Relaxed structures: Sc3GaAlN5

Biaxial strain was applied to Sc3GaAlN5 in the (001) plane. Positive strain is tensile. The atoms and the rest of the lattice relaxed, so that the only stress is the imposed one.

Sc3GaAlN5 (I4mm), relaxed in PBEsol (VASP):
{"group": "I4mm", "cell": {"a": 3.092, "c": 21.777}, "sites": [["Al", "2a", 0, 0, 0.4006], ["Ga", "2a", 0, 0, 0.5991], ["N", "2a", 0, 0, 0.0991], ["N", "2a", 0, 0, 0.3048], ["N", "2a", 0, 0, 0.496], ["N", "2a", 0, 0, 0.6987], ["N", "2a", 0, 0, 0.9005], ["Sc", "2a", 0, 0, 0.1988], ["Sc", "2a", 0, 0, 0.8035], ["Sc", "2a", 0, 0, 0.9988]]}

Sc3GaAlN5 (I4mm), -1.5% biaxial strain in the (001) plane, relaxed in r2SCAN (VASP):
{"group": "I4mm", "cell": {"a": 3.065, "c": 22.081}, "sites": [["Al", "2a", 0, 0, 0.4008], ["Ga", "2a", 0, 0, 0.5992], ["N", "2a", 0, 0, 0.0988], ["N", "2a", 0, 0, 0.3053], ["N", "2a", 0, 0, 0.4956], ["N", "2a", 0, 0, 0.6983], ["N", "2a", 0, 0, 0.9006], ["Sc", "2a", 0, 0, 0.1986], ["Sc", "2a", 0, 0, 0.8042], ["Sc", "2a", 0, 0, 0.9985]]}

Sc3GaAlN5 (I4mm), -1.5% biaxial strain in the (001) plane, relaxed in PBEsol (VASP):
{"group": "I4mm", "cell": {"a": 3.046, "c": 22.011}, "sites": [["Al", "2a", 0, 0, 0.4006], ["Ga", "2a", 0, 0, 0.5994], ["N", "2a", 0, 0, 0.099], ["N", "2a", 0, 0, 0.3045], ["N", "2a", 0, 0, 0.4957], ["N", "2a", 0, 0, 0.6989], ["N", "2a", 0, 0, 0.9004], ["Sc", "2a", 0, 0, 0.199], ["Sc", "2a", 0, 0, 0.8037], ["Sc", "2a", 0, 0, 0.9987]]}

Sc3GaAlN5 (I4mm), -0.75% biaxial strain in the (001) plane, relaxed in r2SCAN (VASP):
{"group": "I4mm", "cell": {"a": 3.088, "c": 21.957}, "sites": [["Al", "2a", 0, 0, 0.4008], ["Ga", "2a", 0, 0, 0.599], ["N", "2a", 0, 0, 0.0989], ["N", "2a", 0, 0, 0.3056], ["N", "2a", 0, 0, 0.4958], ["N", "2a", 0, 0, 0.6982], ["N", "2a", 0, 0, 0.9007], ["Sc", "2a", 0, 0, 0.1985], ["Sc", "2a", 0, 0, 0.8041], ["Sc", "2a", 0, 0, 0.9986]]}

Sc3GaAlN5 (I4mm), -0.75% biaxial strain in the (001) plane, relaxed in PBEsol (VASP):
{"group": "I4mm", "cell": {"a": 3.069, "c": 21.899}, "sites": [["Al", "2a", 0, 0, 0.4005], ["Ga", "2a", 0, 0, 0.5992], ["N", "2a", 0, 0, 0.0991], ["N", "2a", 0, 0, 0.3047], ["N", "2a", 0, 0, 0.4959], ["N", "2a", 0, 0, 0.6989], ["N", "2a", 0, 0, 0.9005], ["Sc", "2a", 0, 0, 0.1989], ["Sc", "2a", 0, 0, 0.8036], ["Sc", "2a", 0, 0, 0.9987]]}

Sc3GaAlN5 (I4mm), +0.75% biaxial strain in the (001) plane, relaxed in r2SCAN (VASP):
{"group": "I4mm", "cell": {"a": 3.135, "c": 21.722}, "sites": [["Al", "2a", 0, 0, 0.4008], ["Ga", "2a", 0, 0, 0.5989], ["N", "2a", 0, 0, 0.0989], ["N", "2a", 0, 0, 0.3057], ["N", "2a", 0, 0, 0.496], ["N", "2a", 0, 0, 0.6979], ["N", "2a", 0, 0, 0.9007], ["Sc", "2a", 0, 0, 0.1984], ["Sc", "2a", 0, 0, 0.8039], ["Sc", "2a", 0, 0, 0.9988]]}

Sc3GaAlN5 (I4mm), +0.75% biaxial strain in the (001) plane, relaxed in PBEsol (VASP):
{"group": "I4mm", "cell": {"a": 3.116, "c": 21.665}, "sites": [["Al", "2a", 0, 0, 0.4006], ["Ga", "2a", 0, 0, 0.599], ["N", "2a", 0, 0, 0.0991], ["N", "2a", 0, 0, 0.305], ["N", "2a", 0, 0, 0.4962], ["N", "2a", 0, 0, 0.6985], ["N", "2a", 0, 0, 0.9006], ["Sc", "2a", 0, 0, 0.1988], ["Sc", "2a", 0, 0, 0.8035], ["Sc", "2a", 0, 0, 0.9989]]}

Sc3GaAlN5 (I4mm), +1.5% biaxial strain in the (001) plane, relaxed in r2SCAN (VASP):
{"group": "I4mm", "cell": {"a": 3.158, "c": 21.611}, "sites": [["Al", "2a", 0, 0, 0.4008], ["Ga", "2a", 0, 0, 0.5988], ["N", "2a", 0, 0, 0.0989], ["N", "2a", 0, 0, 0.3059], ["N", "2a", 0, 0, 0.4962], ["N", "2a", 0, 0, 0.6977], ["N", "2a", 0, 0, 0.9007], ["Sc", "2a", 0, 0, 0.1983], ["Sc", "2a", 0, 0, 0.8038], ["Sc", "2a", 0, 0, 0.9989]]}

Sc3GaAlN5 (I4mm), +1.5% biaxial strain in the (001) plane, relaxed in PBEsol (VASP):
{"group": "I4mm", "cell": {"a": 3.139, "c": 21.556}, "sites": [["Al", "2a", 0, 0, 0.4006], ["Ga", "2a", 0, 0, 0.599], ["N", "2a", 0, 0, 0.0991], ["N", "2a", 0, 0, 0.3051], ["N", "2a", 0, 0, 0.4963], ["N", "2a", 0, 0, 0.6983], ["N", "2a", 0, 0, 0.9006], ["Sc", "2a", 0, 0, 0.1987], ["Sc", "2a", 0, 0, 0.8034], ["Sc", "2a", 0, 0, 0.999]]}

Sc3GaAlN5 (I4mm), +1.5% biaxial strain in the (001) plane, other dimensions held, relaxed in r2SCAN (VASP):
{"group": "I4mm", "cell": {"a": 3.158, "c": 21.839}, "sites": [["Al", "2a", 0, 0, 0.4008], ["Ga", "2a", 0, 0, 0.5989], ["N", "2a", 0, 0, 0.0989], ["N", "2a", 0, 0, 0.3059], ["N", "2a", 0, 0, 0.4959], ["N", "2a", 0, 0, 0.6978], ["N", "2a", 0, 0, 0.9007], ["Sc", "2a", 0, 0, 0.1982], ["Sc", "2a", 0, 0, 0.8042], ["Sc", "2a", 0, 0, 0.9987]]}

Sc3GaAlN5 (I4mm), +1.5% biaxial strain in the (001) plane, other dimensions held, relaxed in PBEsol (VASP):
{"group": "I4mm", "cell": {"a": 3.139, "c": 21.777}, "sites": [["Al", "2a", 0, 0, 0.4006], ["Ga", "2a", 0, 0, 0.5991], ["N", "2a", 0, 0, 0.0991], ["N", "2a", 0, 0, 0.3051], ["N", "2a", 0, 0, 0.496], ["N", "2a", 0, 0, 0.6984], ["N", "2a", 0, 0, 0.9006], ["Sc", "2a", 0, 0, 0.1987], ["Sc", "2a", 0, 0, 0.8037], ["Sc", "2a", 0, 0, 0.9988]]}
